Crystal record: Sc2ZrPd (P4/mmm)

The starting structure is a calculated one from the Alexandria database (agm001144899).

r2SCAN: meta-GGA DFT (our DFT code), gave the structure
HSE06: hybrid DFT (our DFT code), at the r2SCAN geometry
PBEsol: plane-wave DFT (our DFT code), relaxed for itself
SevenNet-0: machine-learned potential, relaxed for itself

Computing times, on virtual CPUs of a shared AMD EPYC server
Method | k-points | One run
r2SCAN (our DFT code) | 11×11×5 | 27 s on 1 CPU
r2SCAN (VASP) | 11×11×5 | not given
PBEsol (our DFT code) | 11×11×5 | 16 s on 1 CPU
TM (VASP) | 11×11×5 | not given
r2SCAN+SOC (our DFT code) | 11×11×5 | 53 s on 1 CPU
HSE06 (our DFT code) | 10×10×5 | 47 s on 4 CPUs
HISS (our DFT code) | 10×10×5 | 47 s on 4 CPUs
SevenNet-0 | n/a | under 1 s on 1 CPU
PBEsol+DMFT (w2dynamics) | 10×10×6 | not given
One run is the wall time to compute the 4-atom cell from scratch, at fixed geometry with those k-points, plus any analysis of its bands, orbitals and charges, which differs between methods. DMFT's k-points and times are for primitive cells, which can have fewer atoms, and one run covers its bands and all the iterations of its loop.

The Fermi velocity is from interpolated bands, which at times puts it 10 to 20% too low. HSE06 tends to make a metal's bands too wide and its moments too large, so a GGA is often nearer to measurement. The density of states is a broadened average over interpolated bands, and can be 20% or more from the value at the Fermi level itself.

data_Sc2ZrPd
_symmetry_space_group_name_H-M 'P4/mmm'
_symmetry_Int_Tables_number 123
_cell_length_a 3.317
_cell_length_b 3.317
_cell_length_c 7.542
_cell_angle_alpha 90
_cell_angle_beta 90
_cell_angle_gamma 90
loop_
_atom_site_label
_atom_site_fract_x
_atom_site_fract_y
_atom_site_fract_z
Sc1 0 0 0.2877
Zr1 0.5 0.5 0
Pd1 0.5 0.5 0.5

At 0 K, PBEsol finds no imaginary vibration at the zone centre.

Property | r2SCAN | HSE06 | PBEsol | SevenNet-0
Formation energy (eV/atom) | −0.455 | n/a | −0.442 | −0.479
Volume per atom (Å³) | 20.74 | n/a | 19.95 | 21.22
Bulk modulus (GPa) | n/a | n/a | 92 | 72
Density of states at E_F (states/eV per atom) | 1.06 | 0.88 | 1.11 | n/a
Shear modulus (GPa) | n/a | n/a | 43 | 16
Debye temperature from elasticity (K) | n/a | n/a | 328 | 203
Mean Fermi velocity (10⁵ m/s) | 3.1 | 3.5 | 3.0 | n/a

It has no band gap in r2SCAN, and the states at the Fermi level are mainly Sc d and Zr d. It has none in HSE06 or HISS either. Dynamical mean-field theory (PBEsol+DMFT in w2dynamics; U = 5.1 eV and J = 0.7 eV on Pd d) describes the paramagnet at 600 K. Such results depend on U and J. The paramagnet is a Fermi liquid. It has a mass enhancement of 1.0 and no large unscreened d moment.